Computed properties of Ti3MoRh2 (P4/mmm)

Ti3MoRh2 was derived from Ti3MoCu2 (P4/mmm) by replacing Cu by Rh.

The geometry is from r2SCAN (500 eV cutoff) under symmetry constraints. Values from PBEsol follow a separate relaxation.

Computing times, on virtual CPUs of a shared AMD EPYC server
Method | k-points | One run
r2SCAN | 12×12×4 | 28 s on 1 CPU
PBEsol | 12×12×4 | 28 s on 1 CPU
r2SCAN+rVV10 | 12×12×4 | 22 s on 1 CPU
HSE06 | 10×10×3 | 33 s on 4 CPUs
One run is the wall time to compute the 6-atom cell from scratch, at fixed geometry with those k-points, plus any analysis of its bands, orbitals and charges, which differs between methods.

The plasma energy is the unscreened one, from the bands' slopes on the Fermi surface, which was sampled on a fine grid of its own, and not on the k-mesh. It is not the plasmon's energy, which is shifted by transitions between bands. Among metals that have been measured, Drude fits to optical data mostly come within 10% of such values for simple and noble metals. They are up to about 40% lower for transition metals and their compounds, and lower still for strongly correlated ones. The mean over directions is a root mean square. The resistivity is only the part that phonons cause in a perfect, ordered crystal, by the Boltzmann equation with harmonic phonons and no thermal expansion. In tests, half of 74 compounds measured 1.1 to 2 times r2SCAN's value, or 1.2 to 2.1 times PBEsol's, in part from their defects. A quarter measured more, carbides often several times as much, and a few about a third less than was computed. The mean over directions is the inverse of the mean conductivity, and is near a polycrystal's value.

The crystal is tetragonal (P4/mmm). Its primitive cell in fractional coordinates:
a, b, c = 3.118, 3.118, 9.281 Å; α, β, γ = 90°, 90°, 90°
Ti 0 0 0
Ti 0 0 0.3372
Ti 0 0 0.6628
Rh 0.5 0.5 0.1595
Rh 0.5 0.5 0.8405
Mo 0.5 0.5 0.5

Property | r2SCAN | PBEsol
Formation energy (eV/atom) | −0.655 | −0.614
Volume per atom (Å³) | 15.04 | 14.71
Resistivity from phonons at 300 K (mean over directions), in μΩ cm | 29.0 | 29.1
Drude plasma energy (mean over directions), in eV | 3.75 | 3.75

It has no band gap in r2SCAN, and the states at the Fermi level are mainly Ti d and Rh d. It has none in HSE06 either.

At 0 K, r2SCAN finds no imaginary vibration in a supercell of 192 atoms.